YAgP (P-6m2)

This crystal was modelled from YCuP (P-6m2) by replacing Cu by Ag.

How was it computed?
The geometry is from PBEsol (420 eV cutoff) under symmetry constraints. Values from the hybrid HSE06 follow a separate relaxation.

Computing times, on virtual CPUs of a shared AMD EPYC server
Method | k-points | One run
PBEsol | 11×11×10 | 17 s on 1 CPU
r2SCAN | 11×11×10 | 30 s on 1 CPU
HISS | 9×9×8 | 48 s on 2 CPUs
HSE06 | 9×9×8 | 48 s on 2 CPUs
One run is the wall time to compute the 3-atom cell from scratch, at fixed geometry with those k-points, plus any analysis of its bands, orbitals and charges, which differs between methods.

A machine-learned potential finds that this structure, once disturbed, distorts and gains at least 10 meV per atom. The formation energy's elemental references include orthorhombic P. The plasma energy is the unscreened one, from the bands' slopes on the Fermi surface, which was sampled on a fine grid of its own, and not on the k-mesh. It is not the plasmon's energy, which is shifted by transitions between bands. Among metals that have been measured, Drude fits to optical data mostly come within 10% of such values for simple and noble metals. They are up to about 40% lower for transition metals and their compounds, and lower still for strongly correlated ones. The mean over directions is a root mean square. The product ρλ of resistivity and mean free path follows from the Fermi surface alone, which was sampled on a fine grid of its own, and not on the k-mesh. It assumes one mean free path λ for all electrons, and gives neither ρ nor λ by itself. The smaller it is, the less resistivity a thin film's or wire's surfaces add. As a guide to real films it is rough: among metals that have been measured, fits to resistivity against thickness match it for some, and are larger for most, at times tenfold. The mean over directions is a harmonic one. HSE06 tends to make a metal's bands too wide and its moments too large, so a GGA is often nearer to measurement.

Where are the atoms?
data_YAgP
_symmetry_space_group_name_H-M 'P-6m2'
_symmetry_Int_Tables_number 187
_cell_length_a 4.17
_cell_length_b 4.17
_cell_length_c 3.858
_cell_angle_alpha 90
_cell_angle_beta 90
_cell_angle_gamma 120
loop_
_atom_site_label
_atom_site_fract_x
_atom_site_fract_y
_atom_site_fract_z
P1 0.6667 0.3333 0.5
Ag1 0.3333 0.6667 0.5
Y1 0 0 0

What does the calculation predict?
Method | Formation energy (eV/atom) | Volume per atom (Å³) | Drude plasma energy (mean over directions), in eV | Resistivity times mean free path, ρλ (mean over directions), in 10⁻¹⁶ Ω m²
PBEsol | −0.822 | 19.37 | 4.00 | 14.6
HSE06 | −0.829 | 20.04 | n/a | n/a

It has no band gap in PBEsol, and the states at the Fermi level are mainly Y d. It has none in HISS or HSE06 either.

What is known of its stability?
At 0 K, PBEsol finds no imaginary vibration at the zone centre, though the machine-learned potential SevenNet-0 finds it unstable against strain.